Relaxed structures from a DFT study of Ru on In's site in In2O3 (Ia-3)

They can include metastable forms and reference structures, such as a clean host or a free molecule. Learned potentials proposed many of the starting structures, and made any amorphous part.

A periodic cell (In31O48Ru, charge -1), relaxed in HSE06:
80
Lattice="0 0 -10.1568 0 10.1568 0 10.1568 0 0" pbc="T T T"
In 7.646 7.304 -10.153
In 7.643 2.171 -10.145
O 3.652 1.34 -9.196
O 6.499 3.732 -9.187
O 1.429 6.403 -9.193
O 8.771 8.827 -9.185
O 9.181 1.384 -8.83
O 0.962 3.653 -8.819
O 6.051 6.506 -8.816
O 4.102 8.734 -8.817
O 1.328 9.182 -8.774
O 6.402 0.966 -8.73
O 3.728 4.099 -8.742
O 8.813 6.053 -8.737
In 5.074 2.533 -7.97
In 0.013 7.644 -7.988
In 2.188 5.075 -7.625
In 7.273 5.08 -7.626
In 7.984 10.142 -7.647
In 2.851 10.151 -7.65
In 10.15 2.509 -7.307
In 5.076 7.624 -7.277
O 1.339 0.964 -6.506
O 8.812 4.104 -6.509
O 3.735 6.047 -6.504
O 6.423 9.184 -6.502
O 4.098 1.418 -6.43
O 6.045 3.655 -6.423
O 0.971 6.5 -6.427
O 9.189 8.727 -6.406
O 8.733 1.342 -6.056
O 1.416 3.728 -6.06
O 3.649 8.813 -6.054
O 6.5 6.42 -6.049
In 5.077 0 -5.081
In 10.155 0 -5.081
In 2.533 2.189 -5.084
In 7.622 2.881 -5.083
In 5.077 5.078 -5.081
In 10.156 5.078 -5.081
In 2.532 7.274 -5.079
In 7.622 7.968 -5.078
O 6.505 1.343 -4.107
O 3.654 3.736 -4.112
O 8.738 6.428 -4.102
O 1.421 8.814 -4.106
O 0.965 1.429 -3.756
O 3.731 0.972 -3.659
O 9.183 3.657 -3.735
O 6.419 4.11 -3.658
O 1.342 6.052 -3.653
O 4.109 6.501 -3.738
O 6.056 8.739 -3.731
O 8.815 9.193 -3.655
In 5.079 2.533 -2.884
In 0.004 7.647 -2.855
In 2.17 0.014 -2.515
In 7.304 0.006 -2.511
In 2.881 5.077 -2.536
In 7.967 5.081 -2.536
In 10.141 2.513 -2.175
In 5.08 7.622 -2.191
O 8.827 0.974 -1.387
O 1.341 4.103 -1.425
O 6.427 6.058 -1.42
O 3.752 9.19 -1.432
O 6.052 1.422 -1.345
O 4.104 3.65 -1.346
O 9.191 6.503 -1.343
O 0.973 8.771 -1.332
O 1.383 1.329 -0.977
O 8.726 3.753 -0.969
O 3.655 6.424 -0.975
O 6.502 8.816 -0.966
In 5.077 0 -0.002
In 2.508 2.852 -0.009
In 5.077 5.078 -0.003
In 10.156 5.078 -0.003
In 2.511 7.985 -0.017
Ru -0.001 10.155 -0.002

A periodic cell (In31O48Ru, charge +3, net moment 2 μB), relaxed in HSE06:
80
Lattice="0 0 -10.1568 0 10.1568 0 10.1568 0 0" pbc="T T T"
In 7.596 2.185 -10.145
In 2.564 2.925 -10.103
O 8.892 8.962 -9.467
O 3.679 1.363 -9.208
O 6.516 3.741 -9.189
O 1.396 6.529 -9.177
O 9.35 1.287 -8.895
O 1.225 9.419 -8.907
O 0.963 3.717 -8.793
O 8.793 6.131 -8.774
O 6.041 6.522 -8.833
O 4.025 8.771 -8.801
O 6.479 0.972 -8.75
O 3.734 4.127 -8.72
In 5.091 2.571 -7.953
In 0.002 7.566 -7.947
In 2.908 0.048 -7.596
In 7.953 0.039 -7.586
In 2.212 5.088 -7.577
In 7.267 5.1 -7.616
In 0.04 2.554 -7.258
In 5.055 7.617 -7.279
O 9.192 8.765 -6.562
O 8.825 4.117 -6.528
O 3.732 6.064 -6.489
O 6.429 9.184 -6.507
O 1.366 0.958 -6.442
O 4.125 1.432 -6.435
O 6.059 3.667 -6.428
O 0.972 6.498 -6.414
O 8.769 1.362 -6.095
O 6.484 6.425 -6.068
O 1.429 3.721 -6.032
O 3.64 8.826 -6.045
In 5.078 0 -5.081
In 10.155 0 -5.08
In 2.576 2.208 -5.064
In 7.606 2.89 -5.103
In -0.001 5.078 -5.08
In 5.078 5.078 -5.081
In 2.548 7.266 -5.059
In 7.579 7.948 -5.098
O 6.515 1.33 -4.116
O 3.67 3.732 -4.094
O 8.725 6.436 -4.13
O 1.385 8.794 -4.067
O 3.725 0.971 -3.656
O 9.182 3.657 -3.748
O 6.422 4.093 -3.672
O 4.095 6.489 -3.733
O 6.029 8.725 -3.726
O 8.789 9.198 -3.721
O 0.963 1.391 -3.601
O 1.329 6.04 -3.633
In 5.099 2.539 -2.884
In 10.113 7.603 -2.903
In 7.943 5.068 -2.584
In 2.201 10.117 -2.576
In 7.248 10.108 -2.565
In 2.887 5.056 -2.546
In 10.152 2.588 -2.215
In 5.063 7.585 -2.209
O 6.129 1.385 -1.361
O 1.36 4.024 -1.388
O 6.421 6.029 -1.441
O 9.191 6.438 -1.368
O 3.675 9.185 -1.412
O 8.93 0.739 -1.256
O 4.113 3.635 -1.329
O 0.805 8.867 -1.266
O 8.758 3.627 -0.985
O 3.638 6.416 -0.974
O 6.474 8.793 -0.953
O 1.261 1.194 -0.693
In 7.592 7.233 -0.059
In 5.077 0 -0.002
In -0.001 5.079 -0.003
In 5.077 5.078 -0.002
In 2.558 7.971 -0.017
Ru 10.155 10.155 -0.004

A periodic cell (In31O48Ru, charge -3), relaxed in HSE06:
80
Lattice="0 0 -10.1568 0 10.1568 0 10.1568 0 0" pbc="T T T"
In 7.649 2.168 -10.15
O 3.652 1.329 -9.2
O 6.507 3.727 -9.194
O 1.438 6.395 -9.196
O 8.774 8.823 -9.19
O 9.184 1.381 -8.836
O 0.967 3.643 -8.829
O 6.062 6.504 -8.828
O 4.107 8.725 -8.83
O 1.33 9.175 -8.779
O 6.404 0.963 -8.728
O 3.737 4.091 -8.744
O 8.825 6.046 -8.739
In 5.077 2.529 -7.968
In 0.016 7.64 -7.99
In 2.85 10.145 -7.657
In 7.985 10.136 -7.654
In 2.199 5.069 -7.63
In 7.284 5.072 -7.632
In 10.155 2.503 -7.317
In 5.082 7.617 -7.29
O 1.338 0.958 -6.516
O 8.822 4.091 -6.519
O 3.743 6.045 -6.514
O 6.426 9.18 -6.512
O 4.1 1.415 -6.43
O 6.054 3.644 -6.424
O 0.973 6.499 -6.432
O 9.191 8.715 -6.408
O 8.734 1.329 -6.06
O 1.424 3.729 -6.067
O 6.509 6.41 -6.059
O 3.649 8.813 -6.068
In 2.538 2.19 -5.09
In 7.626 2.87 -5.086
In 0.003 5.073 -5.086
In 5.081 5.072 -5.086
In 2.536 7.275 -5.086
In 7.624 7.954 -5.082
In 0.003 10.151 -5.086
In 5.081 10.15 -5.086
O 6.514 1.331 -4.105
O 3.653 3.735 -4.113
O 8.738 6.416 -4.105
O 1.428 8.816 -4.112
O 0.971 1.43 -3.763
O 3.736 0.965 -3.66
O 9.189 3.647 -3.741
O 6.418 4.099 -3.658
O 1.34 6.054 -3.654
O 4.108 6.5 -3.749
O 6.062 8.729 -3.743
O 8.824 9.186 -3.657
In 5.081 2.527 -2.883
In 0.008 7.643 -2.855
In 2.178 0.008 -2.519
In 2.878 5.073 -2.541
In 7.962 5.076 -2.543
In 7.311 10.156 -2.516
In 10.145 2.505 -2.182
In 5.085 7.615 -2.205
O 8.832 0.969 -1.394
O 1.338 4.098 -1.433
O 6.425 6.053 -1.429
O 3.759 9.182 -1.444
O 6.056 1.419 -1.343
O 4.1 3.639 -1.345
O 9.195 6.502 -1.343
O 0.977 8.767 -1.334
O 1.388 1.32 -0.983
O 8.723 3.75 -0.977
O 3.655 6.417 -0.979
O 6.511 8.815 -0.972
In 2.511 2.841 -0.013
In 0.003 5.072 -0.008
In 5.081 5.072 -0.008
In 7.651 7.303 -0.003
In 2.514 7.976 -0.022
Ru 0.002 10.153 -0.006
In 5.081 10.15 -0.008

A periodic cell (In31O48Ru, charge -1), relaxed in HSE06:
80
Lattice="0 0 -10.1568 0 10.1568 0 10.1568 0 0" pbc="T T T"
In 2.521 2.866 -10.155
In 7.634 2.178 -10.142
O 3.659 1.343 -9.199
O 6.506 3.735 -9.185
O 1.425 6.429 -9.189
O 8.809 8.854 -9.239
O 9.236 1.345 -8.856
O 0.96 3.661 -8.816
O 6.051 6.514 -8.822
O 4.081 8.739 -8.816
O 1.301 9.237 -8.814
O 6.428 0.97 -8.733
O 3.73 4.105 -8.737
O 8.812 6.074 -8.743
In 5.08 2.542 -7.963
In 0.015 7.635 -7.981
In 2.865 0.004 -7.637
In 2.195 5.081 -7.617
In 7.276 5.087 -7.623
In 7.977 10.14 -7.638
In 0.003 2.522 -7.293
In 5.068 7.62 -7.28
O 1.342 0.96 -6.498
O 8.818 4.104 -6.517
O 3.735 6.052 -6.501
O 6.42 9.183 -6.51
O 4.104 1.422 -6.428
O 6.051 3.658 -6.423
O 0.972 6.507 -6.424
O 9.186 8.73 -6.432
O 8.739 1.343 -6.077
O 1.422 3.731 -6.054
O 6.498 6.42 -6.054
O 3.641 8.819 -6.055
In 5.077 0 -5.081
In 10.155 0 -5.081
In 2.541 2.196 -5.078
In 7.62 2.879 -5.089
In 5.077 5.078 -5.081
In 10.156 5.078 -5.081
In 2.535 7.277 -5.072
In 7.613 7.96 -5.084
O 6.513 1.337 -4.106
O 3.657 3.736 -4.107
O 8.733 6.425 -4.107
O 1.416 8.813 -4.085
O 3.734 0.973 -3.652
O 0.969 1.426 -3.73
O 9.182 3.649 -3.738
O 6.42 4.105 -3.661
O 4.104 6.498 -3.739
O 6.051 8.734 -3.734
O 8.812 9.195 -3.663
O 1.336 6.052 -3.645
In 5.086 2.536 -2.882
In 10.151 7.634 -2.869
In 2.177 0.016 -2.524
In 2.879 5.069 -2.539
In 7.959 5.074 -2.545
In 7.289 10.152 -2.525
In 10.139 2.521 -2.181
In 5.074 7.614 -2.199
O 1.342 4.082 -1.419
O 6.424 6.052 -1.425
O 3.726 9.186 -1.429
O 8.853 0.919 -1.348
O 6.074 1.416 -1.345
O 4.103 3.642 -1.34
O 9.195 6.495 -1.346
O 0.919 8.811 -1.306
O 8.729 3.727 -0.972
O 3.648 6.421 -0.976
O 6.495 8.814 -0.963
O 1.345 1.303 -0.923
In 5.077 0 -0.002
Ru 10.155 0 -0.002
In 5.077 5.078 -0.003
In 10.156 5.078 -0.003
In 7.633 7.29 -0.007
In 2.52 7.978 -0.019

A periodic cell (In31O48Ru, charge +3, net moment 2 μB), relaxed in DD-RSH-CAM:
80
Lattice="0 0 -10.1568 0 10.1568 0 10.1568 0 0" pbc="T T T"
Ru 10.154 0.009 -10.155
In 5.064 5.077 -10.151
In 2.537 2.909 -10.114
O 8.879 8.891 -9.344
O 3.691 1.378 -9.206
O 6.495 3.706 -9.206
O 1.407 6.503 -9.186
O 9.362 1.272 -8.905
O 1.244 9.379 -8.886
O 0.96 3.705 -8.795
O 8.805 6.101 -8.789
O 3.998 8.797 -8.842
O 6.486 0.955 -8.748
O 3.728 4.129 -8.724
O 6.063 6.496 -8.715
In 5.084 2.556 -7.956
In 0.004 7.604 -7.97
In 7.33 5 -7.704
In 2.87 0.08 -7.632
In 2.212 5.101 -7.599
In 7.965 10.139 -7.619
In 4.956 7.686 -7.364
In 0.046 2.551 -7.264
O 1.358 0.981 -6.46
O 8.831 4.094 -6.52
O 3.815 6.085 -6.488
O 9.195 8.769 -6.486
O 6.406 9.064 -6.524
O 4.124 1.424 -6.433
O 6.061 3.698 -6.442
O 1.01 6.513 -6.429
O 8.749 1.351 -6.126
O 3.612 8.842 -6.072
O 1.438 3.744 -6.044
O 6.739 6.327 -5.969
In 0.008 0.021 -5.078
In 2.547 2.2 -5.063
In 7.616 2.874 -5.095
In 5.006 4.995 -5.064
In 0.009 5.081 -5.079
In 7.658 8.056 -5.051
In 5.055 10.152 -5.074
In 2.545 7.285 -5.047
O 6.5 1.328 -4.121
O 3.639 3.711 -4.076
O 8.711 6.438 -4.139
O 1.388 8.802 -4.048
O 3.722 0.971 -3.656
O 0.965 1.413 -3.664
O 9.169 3.664 -3.739
O 6.411 4.099 -3.685
O 4.106 6.472 -3.741
O 6.042 8.737 -3.729
O 8.809 9.228 -3.673
O 1.334 6.056 -3.642
In 5.084 2.527 -2.877
In 10.123 7.609 -2.894
In 2.177 0.003 -2.558
In 7.942 5.061 -2.559
In 2.873 5.064 -2.527
In 7.25 10.121 -2.534
In 10.146 2.562 -2.193
In 5.064 7.588 -2.203
O 6.102 1.386 -1.366
O 1.355 4.045 -1.395
O 6.429 6.034 -1.385
O 9.192 6.458 -1.381
O 3.657 9.183 -1.425
O 8.884 0.794 -1.269
O 4.104 3.643 -1.332
O 0.79 8.883 -1.258
O 8.746 3.659 -0.975
O 3.652 6.427 -0.975
O 6.448 8.784 -0.951
O 1.259 1.259 -0.794
In 5.061 0.011 -0.024
In 7.606 2.166 -0.012
In 0.008 5.08 -0.017
In 7.623 7.268 -0.04
In 2.521 7.976 -0.039

A periodic cell (In31O48Ru, charge +2, net moment 3 μB), relaxed in DD-RSH-CAM:
80
Lattice="0 0 -10.1568 0 10.1568 0 10.1568 0 0" pbc="T T T"
In 2.547 2.895 -10.118
O 8.871 8.915 -9.359
O 3.692 1.361 -9.197
O 6.508 3.735 -9.185
O 1.404 6.489 -9.183
O 9.356 1.284 -8.917
O 1.24 9.356 -8.875
O 6.488 0.976 -8.754
O 0.961 3.693 -8.798
O 8.796 6.116 -8.768
O 6.048 6.518 -8.828
O 4.039 8.765 -8.799
O 3.729 4.116 -8.732
In 5.092 2.562 -7.952
In 0 7.604 -7.967
In 2.895 0.041 -7.611
In 2.206 5.093 -7.596
In 7.272 5.098 -7.618
In 7.963 10.154 -7.607
In 0.04 2.548 -7.263
In 5.057 7.615 -7.276
O 1.36 0.962 -6.466
O 8.824 4.107 -6.52
O 3.73 6.063 -6.488
O 9.179 8.751 -6.492
O 6.42 9.182 -6.511
O 4.116 1.427 -6.429
O 6.062 3.671 -6.429
O 0.973 6.509 -6.424
O 8.764 1.359 -6.119
O 6.484 6.426 -6.066
O 3.637 8.825 -6.052
O 1.426 3.73 -6.042
In 5.077 0 -5.081
In 10.155 0 -5.081
In 2.561 2.207 -5.066
In 7.614 2.883 -5.101
In 5.077 5.078 -5.081
In 10.156 5.078 -5.081
In 2.539 7.273 -5.061
In 7.593 7.949 -5.096
O 6.517 1.331 -4.11
O 3.67 3.731 -4.096
O 8.728 6.426 -4.119
O 1.39 8.797 -4.043
O 3.734 0.974 -3.65
O 0.975 1.405 -3.67
O 9.181 3.647 -3.738
O 6.425 4.093 -3.674
O 4.092 6.485 -3.733
O 6.039 8.729 -3.732
O 8.795 9.194 -3.695
O 1.33 6.049 -3.641
In 5.097 2.541 -2.886
In 10.114 7.609 -2.898
In 2.191 0.002 -2.555
In 7.948 5.063 -2.565
In 7.26 10.116 -2.55
In 2.882 5.058 -2.544
In 10.154 2.552 -2.195
In 5.062 7.594 -2.21
O 6.115 1.391 -1.362
O 1.359 4.04 -1.394
O 6.426 6.04 -1.43
O 9.193 6.463 -1.364
O 3.666 9.18 -1.408
O 8.914 0.8 -1.287
O 4.106 3.638 -1.334
O 0.799 8.872 -1.244
O 8.75 3.667 -0.979
O 3.646 6.421 -0.977
O 6.462 8.796 -0.965
O 1.283 1.242 -0.803
Ru -0.001 0 -0.002
In 5.077 0 -0.003
In 7.603 2.192 -0.001
In 5.077 5.078 -0.003
In 10.155 5.078 -0.003
In 7.608 7.261 -0.044
In 2.551 7.964 -0.004

A periodic cell (In31O48Ru, charge +1, net moment 2 μB), relaxed in DD-RSH-CAM:
80
Lattice="0 0 -10.1568 0 10.1568 0 10.1568 0 0" pbc="T T T"
In 7.621 2.181 -10.15
In 2.53 2.876 -10.137
O 8.841 8.888 -9.298
O 3.679 1.353 -9.196
O 6.506 3.731 -9.185
O 1.412 6.46 -9.185
O 9.293 1.314 -8.889
O 0.962 3.681 -8.806
O 8.802 6.098 -8.757
O 6.051 6.513 -8.822
O 4.056 8.754 -8.806
O 1.267 9.296 -8.847
O 6.458 0.974 -8.746
O 3.726 4.107 -8.74
In 5.086 2.55 -7.958
In 0.006 7.622 -7.978
In 2.876 0.023 -7.627
In 2.2 5.087 -7.608
In 7.273 5.093 -7.621
In 7.974 10.148 -7.626
In 0.021 2.531 -7.283
In 5.063 7.618 -7.277
O 1.352 0.963 -6.479
O 8.818 4.104 -6.515
O 3.73 6.058 -6.492
O 9.182 8.743 -6.462
O 6.425 9.182 -6.509
O 4.106 1.419 -6.432
O 6.056 3.667 -6.428
O 0.973 6.506 -6.429
O 8.753 1.353 -6.101
O 1.419 3.727 -6.052
O 6.488 6.425 -6.06
O 3.643 8.819 -6.055
In 5.077 0 -5.081
In 10.155 -0.001 -5.081
In 2.55 2.2 -5.072
In 7.617 2.882 -5.095
In 5.077 5.078 -5.081
In 10.156 5.078 -5.081
In 2.537 7.274 -5.067
In 7.605 7.956 -5.09
O 6.512 1.336 -4.107
O 3.666 3.731 -4.101
O 8.736 6.429 -4.11
O 1.401 8.803 -4.061
O 3.73 0.974 -3.652
O 0.973 1.413 -3.699
O 9.181 3.65 -3.733
O 6.424 4.098 -3.67
O 4.098 6.489 -3.734
O 6.048 8.737 -3.73
O 8.802 9.193 -3.683
O 1.336 6.052 -3.647
In 5.091 2.537 -2.885
In 10.133 7.625 -2.879
In 7.955 5.069 -2.553
In 2.18 0.007 -2.536
In 2.881 5.064 -2.541
In 7.279 10.134 -2.534
In 10.148 2.534 -2.184
In 5.068 7.606 -2.203
O 6.098 1.402 -1.356
O 1.352 4.057 -1.405
O 6.428 6.049 -1.422
O 9.192 6.476 -1.356
O 3.697 9.182 -1.416
O 8.888 0.861 -1.314
O 4.103 3.644 -1.34
O 0.861 8.843 -1.273
O 8.743 3.697 -0.976
O 3.648 6.425 -0.977
O 6.475 8.803 -0.966
O 1.312 1.268 -0.863
In 5.077 0 -0.003
Ru 10.155 -0.001 -0.002
In 5.077 5.078 -0.003
In 10.156 5.078 -0.003
In 7.624 7.281 -0.025
In 2.532 7.975 -0.012

A periodic cell (In31O48Ru, net moment 1 μB), relaxed in DD-RSH-CAM:
80
Lattice="0 0 -10.1568 0 10.1568 0 10.1568 0 0" pbc="T T T"
In 2.516 2.871 -10.154
In 7.634 2.176 -10.146
O 3.664 1.352 -9.197
O 6.498 3.731 -9.186
O 1.413 6.439 -9.188
O 8.803 8.853 -9.236
O 9.229 1.355 -8.854
O 0.96 3.672 -8.811
O 6.049 6.508 -8.816
O 4.077 8.748 -8.811
O 1.3 9.238 -8.813
O 6.429 0.974 -8.741
O 3.724 4.106 -8.744
O 8.803 6.076 -8.748
In 5.077 2.544 -7.966
In 0.005 7.641 -7.986
In 2.861 0.009 -7.639
In 2.189 5.084 -7.62
In 7.271 5.087 -7.624
In 7.982 10.149 -7.64
In -0.001 2.524 -7.294
In 5.067 7.624 -7.277
O 1.343 0.968 -6.492
O 8.81 4.106 -6.507
O 3.727 6.056 -6.497
O 6.425 9.187 -6.506
O 4.098 1.417 -6.434
O 6.048 3.666 -6.427
O 0.97 6.506 -6.431
O 9.18 8.741 -6.434
O 8.74 1.352 -6.075
O 1.41 3.73 -6.058
O 6.49 6.427 -6.056
O 3.646 8.818 -6.058
In 5.074 0.003 -5.082
In 10.152 0.003 -5.082
In 2.537 2.197 -5.079
In 7.615 2.886 -5.088
In 5.074 5.082 -5.081
In 10.152 5.082 -5.081
In 2.532 7.279 -5.074
In 7.611 7.965 -5.084
O 6.501 1.346 -4.105
O 3.658 3.736 -4.107
O 8.738 6.434 -4.104
O 1.407 8.812 -4.085
O 3.725 0.977 -3.658
O 0.967 1.423 -3.728
O 9.178 3.657 -3.73
O 6.42 4.107 -3.665
O 1.338 6.057 -3.656
O 4.1 6.497 -3.736
O 6.05 8.745 -3.729
O 8.805 9.195 -3.671
In 5.081 2.539 -2.885
In 10.149 7.639 -2.869
In 2.168 0.016 -2.524
In 2.878 5.076 -2.539
In 7.958 5.08 -2.543
In 7.285 10.154 -2.524
In 10.142 2.522 -2.175
In 5.071 7.619 -2.197
O 8.848 0.923 -1.353
O 6.071 1.415 -1.351
O 1.345 4.087 -1.415
O 6.424 6.058 -1.419
O 9.189 6.492 -1.35
O 3.719 9.189 -1.421
O 4.099 3.654 -1.346
O 0.916 8.813 -1.306
O 8.734 3.725 -0.976
O 3.651 6.431 -0.977
O 6.485 8.811 -0.966
O 1.347 1.309 -0.929
In 5.074 0.003 -0.003
Ru 10.151 0.008 -0.001
In 5.074 5.082 -0.003
In 10.152 5.08 -0.002
In 7.63 7.291 -0.007
In 2.516 7.987 -0.015

A periodic cell (In31O48Ru, charge -1), relaxed in DD-RSH-CAM:
80
Lattice="0 0 -10.1568 0 10.1568 0 10.1568 0 0" pbc="T T T"
In 7.64 7.299 -10.152
In 7.643 2.17 -10.148
O 3.658 1.344 -9.191
O 6.493 3.728 -9.185
O 1.419 6.409 -9.191
O 8.756 8.81 -9.169
O 9.165 1.399 -8.813
O 0.967 3.659 -8.816
O 6.048 6.495 -8.809
O 4.105 8.741 -8.813
O 1.345 9.166 -8.759
O 6.408 0.967 -8.74
O 3.725 4.098 -8.747
O 8.809 6.049 -8.744
In 5.076 2.532 -7.973
In 0.009 7.644 -7.989
In 2.185 5.076 -7.627
In 7.271 5.079 -7.626
In 2.857 10.15 -7.644
In 7.985 10.145 -7.647
In 10.148 2.515 -7.301
In 5.076 7.623 -7.275
O 1.343 0.968 -6.499
O 8.805 4.107 -6.498
O 3.73 6.048 -6.497
O 6.428 9.182 -6.496
O 4.098 1.413 -6.433
O 6.046 3.662 -6.428
O 0.973 6.494 -6.432
O 9.188 8.737 -6.412
O 8.74 1.346 -6.052
O 1.412 3.726 -6.061
O 3.659 8.806 -6.052
O 6.494 6.426 -6.05
In 5.077 0 -5.081
In 10.155 0 -5.081
In 2.531 2.186 -5.082
In 7.622 2.884 -5.082
In 5.077 5.078 -5.081
In 10.156 5.078 -5.081
In 2.532 7.272 -5.08
In 7.623 7.97 -5.08
O 6.495 1.35 -4.109
O 3.661 3.731 -4.111
O 8.742 6.43 -4.101
O 1.414 8.81 -4.11
O 3.726 0.974 -3.665
O 0.966 1.419 -3.75
O 9.181 3.662 -3.731
O 6.425 4.109 -3.665
O 1.349 6.05 -3.664
O 4.108 6.494 -3.733
O 6.057 8.744 -3.729
O 8.811 9.188 -3.662
In 5.078 2.533 -2.887
In 0.006 7.641 -2.86
In 2.169 0.01 -2.515
In 7.298 0.008 -2.518
In 2.883 5.077 -2.536
In 7.97 5.079 -2.535
In 10.145 2.512 -2.173
In 5.078 7.624 -2.188
O 8.81 0.991 -1.402
O 4.106 3.661 -1.353
O 1.345 4.107 -1.418
O 6.43 6.058 -1.416
O 3.746 9.189 -1.422
O 6.048 1.415 -1.349
O 9.187 6.497 -1.346
O 0.989 8.757 -1.349
O 1.398 1.346 -0.993
O 8.736 3.747 -0.97
O 3.661 6.429 -0.976
O 6.496 8.813 -0.971
Ru -0.001 -0.001 -0.002
In 5.077 0 -0.002
In 2.514 2.857 -0.01
In 5.077 5.078 -0.003
In 10.156 5.078 -0.003
In 2.511 7.986 -0.014

A periodic cell (In31O48Ru, charge -3), relaxed in DD-RSH-CAM:
80
Lattice="0 0 -10.1568 0 10.1568 0 10.1568 0 0" pbc="T T T"
In 7.651 2.165 -10.154
O 3.659 1.334 -9.197
O 6.502 3.722 -9.193
O 1.43 6.4 -9.193
O 8.767 8.812 -9.183
O 9.177 1.388 -8.826
O 0.971 3.651 -8.824
O 6.063 6.497 -8.823
O 4.107 8.733 -8.825
O 1.34 9.168 -8.773
O 6.408 0.966 -8.737
O 3.734 4.09 -8.748
O 8.82 6.046 -8.747
In 5.079 2.529 -7.969
In 0.013 7.642 -7.994
In 2.853 10.146 -7.655
In 7.989 10.139 -7.657
In 2.198 5.071 -7.63
In 7.283 5.072 -7.632
In -0.001 2.505 -7.313
In 5.082 7.617 -7.289
O 1.343 0.962 -6.508
O 8.817 4.09 -6.511
O 3.739 6.048 -6.508
O 6.431 9.179 -6.507
O 4.099 1.411 -6.433
O 6.056 3.651 -6.428
O 0.974 6.494 -6.436
O 9.188 8.723 -6.413
O 8.741 1.334 -6.061
O 1.42 3.727 -6.068
O 6.502 6.413 -6.062
O 3.656 8.809 -6.069
In 2.537 2.189 -5.088
In 7.627 2.871 -5.085
In 0.003 5.072 -5.086
In 5.081 5.072 -5.086
In 2.536 7.274 -5.087
In 7.624 7.954 -5.084
In 0.003 10.151 -5.086
In 5.081 10.15 -5.086
O 6.506 1.336 -4.104
O 3.659 3.731 -4.111
O 8.743 6.419 -4.104
O 1.421 8.811 -4.112
O 0.974 1.421 -3.759
O 3.731 0.966 -3.665
O 9.188 3.652 -3.736
O 6.422 4.096 -3.665
O 1.345 6.055 -3.661
O 4.105 6.494 -3.745
O 6.063 8.733 -3.74
O 8.819 9.183 -3.664
In 5.08 2.526 -2.884
In 0.007 7.641 -2.858
In 2.174 0.005 -2.517
In 2.88 5.073 -2.541
In 7.964 5.074 -2.543
In 7.308 10.155 -2.518
In 10.148 2.503 -2.178
In 5.083 7.616 -2.204
O 8.822 0.976 -1.4
O 1.343 4.098 -1.426
O 6.427 6.054 -1.425
O 3.754 9.179 -1.435
O 6.056 1.412 -1.347
O 4.099 3.647 -1.35
O 9.192 6.494 -1.348
O 0.984 8.761 -1.344
O 1.395 1.331 -0.99
O 8.731 3.745 -0.98
O 3.659 6.422 -0.979
O 6.503 8.81 -0.975
In 2.513 2.844 -0.012
In 0.003 5.072 -0.008
In 5.081 5.072 -0.008
In 7.649 7.299 -0.004
In 2.512 7.98 -0.019
Ru 0.002 10.153 -0.006
In 5.081 10.15 -0.008

A periodic cell (In31O48Ru, charge -1), relaxed in DD-RSH-CAM:
80
Lattice="0 0 -10.1568 0 10.1568 0 10.1568 0 0" pbc="T T T"
In 2.523 2.869 -10.155
In 7.634 2.175 -10.145
O 3.666 1.347 -9.195
O 6.5 3.731 -9.184
O 1.417 6.435 -9.188
O 8.811 8.848 -9.235
O 9.232 1.344 -8.85
O 0.963 3.667 -8.812
O 8.808 6.076 -8.75
O 6.051 6.506 -8.817
O 4.079 8.747 -8.812
O 1.307 9.233 -8.815
O 6.434 0.971 -8.741
O 3.726 4.103 -8.742
In 5.082 2.541 -7.965
In 0.013 7.635 -7.983
In 2.868 0.004 -7.635
In 2.193 5.082 -7.617
In 7.274 5.087 -7.623
In 7.98 10.142 -7.638
In 0.004 2.525 -7.29
In 5.068 7.621 -7.278
O 1.346 0.964 -6.492
O 8.813 4.103 -6.509
O 3.73 6.053 -6.495
O 6.425 9.181 -6.504
O 4.102 1.417 -6.432
O 6.053 3.664 -6.428
O 0.974 6.501 -6.429
O 9.184 8.739 -6.438
O 8.746 1.347 -6.079
O 1.416 3.727 -6.056
O 6.491 6.425 -6.056
O 3.649 8.814 -6.055
In 5.077 0 -5.081
In 10.155 0 -5.081
In 2.541 2.194 -5.076
In 7.62 2.881 -5.089
In 5.077 5.078 -5.081
In 10.156 5.078 -5.081
In 2.535 7.275 -5.072
In 7.614 7.962 -5.085
O 6.506 1.342 -4.106
O 3.663 3.731 -4.105
O 8.739 6.429 -4.106
O 1.408 8.809 -4.083
O 3.729 0.975 -3.658
O 0.97 1.417 -3.724
O 9.18 3.655 -3.733
O 6.424 4.103 -3.667
O 1.342 6.053 -3.653
O 4.102 6.492 -3.734
O 6.052 8.739 -3.73
O 8.808 9.192 -3.67
In 5.086 2.535 -2.884
In 10.151 7.632 -2.871
In 2.174 0.014 -2.524
In 2.88 5.069 -2.538
In 7.961 5.073 -2.544
In 7.287 10.152 -2.527
In 10.141 2.521 -2.179
In 5.072 7.614 -2.197
O 6.075 1.409 -1.35
O 1.346 4.08 -1.412
O 6.428 6.053 -1.42
O 3.72 9.185 -1.42
O 8.847 0.923 -1.346
O 4.103 3.65 -1.345
O 9.191 6.489 -1.35
O 0.922 8.812 -1.311
O 8.738 3.721 -0.974
O 3.654 6.426 -0.978
O 6.488 8.809 -0.967
O 1.343 1.308 -0.926
In 5.077 0 -0.002
Ru 10.156 0 -0.002
In 5.077 5.078 -0.003
In 10.156 5.078 -0.003
In 7.631 7.288 -0.007
In 2.52 7.981 -0.017
